Relaxed structures: PtSn2

In PtSn2, one Sn atom in 16 was replaced by Al, Sb or Pb. All runs used one cell of 24 atoms, in which the atoms and the lattice relaxed.

Al substituting for Sn in PtSn2 (Fm-3m), 1 in 16, relaxed in r2SCAN (our DFT code):
{"group": "F-43m", "cell": {"a": 12.884}, "sites": [["Al", "4a", 0, 0, 0], ["Pt", "16e", 0.1206, 0.1206, 0.1206], ["Pt", "16e", 0.1245, 0.1245, 0.6245], ["Sn", "4b", 0, 0, 0.5], ["Sn", "4c", 0.25, 0.25, 0.25], ["Sn", "4d", 0.25, 0.25, 0.75], ["Sn", "24f", 0, 0, 0.246], ["Sn", "24g", 0.0006, 0.25, 0.25]]}

Al substituting for Sn in PtSn2 (Fm-3m), 1 in 16, relaxed in PBEsol (VASP):
{"group": "F-43m", "cell": {"a": 12.834}, "sites": [["Al", "4a", 0, 0, 0], ["Pt", "16e", 0.1209, 0.1209, 0.1209], ["Pt", "16e", 0.1245, 0.1245, 0.6245], ["Sn", "4b", 0, 0, 0.5], ["Sn", "4c", 0.25, 0.25, 0.25], ["Sn", "4d", 0.25, 0.25, 0.75], ["Sn", "24f", 0, 0, 0.2463], ["Sn", "24g", 0.0007, 0.25, 0.25]]}

Al substituting for Sn in PtSn2 (Fm-3m), 1 in 16, relaxed in LDA (our DFT code):
{"group": "F-43m", "cell": {"a": 12.737}, "sites": [["Al", "4a", 0, 0, 0], ["Pt", "16e", 0.1208, 0.1208, 0.1208], ["Pt", "16e", 0.1245, 0.1245, 0.6245], ["Sn", "4b", 0, 0, 0.5], ["Sn", "4c", 0.25, 0.25, 0.25], ["Sn", "4d", 0.25, 0.25, 0.75], ["Sn", "24f", 0, 0, 0.2464], ["Sn", "24g", 0.0007, 0.25, 0.25]]}

Al substituting for Sn in PtSn2 (Fm-3m), 1 in 16, relaxed in HSE06 (our DFT code):
{"group": "F-43m", "cell": {"a": 12.855}, "sites": [["Al", "4a", 0, 0, 0], ["Pt", "16e", 0.1211, 0.1211, 0.1211], ["Pt", "16e", 0.1246, 0.1246, 0.6246], ["Sn", "4b", 0, 0, 0.5], ["Sn", "4c", 0.25, 0.25, 0.25], ["Sn", "4d", 0.25, 0.25, 0.75], ["Sn", "24f", 0, 0, 0.2461], ["Sn", "24g", 0.0006, 0.25, 0.25]]}

Sb substituting for Sn in PtSn2 (Fm-3m), 1 in 16, relaxed in r2SCAN (our DFT code):
{"group": "F-43m", "cell": {"a": 12.982}, "sites": [["Pt", "16e", 0.1243, 0.1243, 0.6243], ["Pt", "16e", 0.126, 0.126, 0.126], ["Sb", "4a", 0, 0, 0], ["Sn", "4b", 0, 0, 0.5], ["Sn", "4c", 0.25, 0.25, 0.25], ["Sn", "4d", 0.25, 0.25, 0.75], ["Sn", "24f", 0, 0, 0.2513], ["Sn", "24g", 0.0003, 0.25, 0.75]]}

Sb substituting for Sn in PtSn2 (Fm-3m), 1 in 16, relaxed in PBEsol (VASP):
{"group": "F-43m", "cell": {"a": 12.928}, "sites": [["Pt", "16e", 0.1244, 0.1244, 0.6244], ["Pt", "16e", 0.1258, 0.1258, 0.1258], ["Sb", "4a", 0, 0, 0], ["Sn", "4b", 0, 0, 0.5], ["Sn", "4c", 0.25, 0.25, 0.25], ["Sn", "4d", 0.25, 0.25, 0.75], ["Sn", "24f", 0, 0, 0.2511], ["Sn", "24g", 0.0003, 0.25, 0.75]]}

Sb substituting for Sn in PtSn2 (Fm-3m), 1 in 16, relaxed in LDA (our DFT code):
{"group": "F-43m", "cell": {"a": 12.832}, "sites": [["Pt", "16e", 0.1243, 0.1243, 0.6243], ["Pt", "16e", 0.1258, 0.1258, 0.1258], ["Sb", "4a", 0, 0, 0], ["Sn", "4b", 0, 0, 0.5], ["Sn", "4c", 0.25, 0.25, 0.25], ["Sn", "4d", 0.25, 0.25, 0.75], ["Sn", "24f", 0, 0, 0.2512], ["Sn", "24g", 0.0003, 0.25, 0.75]]}

Sb substituting for Sn in PtSn2 (Fm-3m), 1 in 16, relaxed in HSE06 (our DFT code):
{"group": "F-43m", "cell": {"a": 12.95}, "sites": [["Pt", "16e", 0.1243, 0.1243, 0.6243], ["Pt", "16e", 0.1259, 0.1259, 0.1259], ["Sb", "4a", 0, 0, 0], ["Sn", "4b", 0, 0, 0.5], ["Sn", "4c", 0.25, 0.25, 0.25], ["Sn", "4d", 0.25, 0.25, 0.75], ["Sn", "24f", 0, 0, 0.2511], ["Sn", "24g", 0.0002, 0.25, 0.75]]}

Pb substituting for Sn in PtSn2 (Fm-3m), 1 in 16, relaxed in r2SCAN (our DFT code):
{"group": "F-43m", "cell": {"a": 13.003}, "sites": [["Pb", "4a", 0, 0, 0], ["Pt", "16e", 0.1242, 0.1242, 0.6242], ["Pt", "16e", 0.1289, 0.1289, 0.1289], ["Sn", "4b", 0, 0, 0.5], ["Sn", "4c", 0.25, 0.25, 0.25], ["Sn", "4d", 0.25, 0.25, 0.75], ["Sn", "24f", 0, 0, 0.2504], ["Sn", "24g", 0.0003, 0.25, 0.75]]}

Pb substituting for Sn in PtSn2 (Fm-3m), 1 in 16, relaxed in PBEsol (VASP):
{"group": "F-43m", "cell": {"a": 12.944}, "sites": [["Pb", "4a", 0, 0, 0], ["Pt", "16e", 0.1242, 0.1242, 0.6242], ["Pt", "16e", 0.1285, 0.1285, 0.1285], ["Sn", "4b", 0, 0, 0.5], ["Sn", "4c", 0.25, 0.25, 0.25], ["Sn", "4d", 0.25, 0.25, 0.75], ["Sn", "24f", 0, 0, 0.2503], ["Sn", "24g", 0.0004, 0.25, 0.75]]}

Pb substituting for Sn in PtSn2 (Fm-3m), 1 in 16, relaxed in LDA (our DFT code):
{"group": "F-43m", "cell": {"a": 12.846}, "sites": [["Pb", "4a", 0, 0, 0], ["Pt", "16e", 0.1242, 0.1242, 0.6242], ["Pt", "16e", 0.1285, 0.1285, 0.1285], ["Sn", "4b", 0, 0, 0.5], ["Sn", "4c", 0.25, 0.25, 0.25], ["Sn", "4d", 0.25, 0.25, 0.75], ["Sn", "24f", 0, 0, 0.2502], ["Sn", "24g", 0.0004, 0.25, 0.75]]}

Pb substituting for Sn in PtSn2 (Fm-3m), 1 in 16, relaxed in HSE06 (our DFT code):
{"group": "F-43m", "cell": {"a": 12.973}, "sites": [["Pb", "4a", 0, 0, 0], ["Pt", "16e", 0.1242, 0.1242, 0.6242], ["Pt", "16e", 0.1287, 0.1287, 0.1287], ["Sn", "4b", 0, 0, 0.5], ["Sn", "4c", 0.25, 0.25, 0.25], ["Sn", "4d", 0.25, 0.25, 0.75], ["Sn", "24f", 0, 0, 0.2504], ["Sn", "24g", 0.0003, 0.25, 0.75]]}
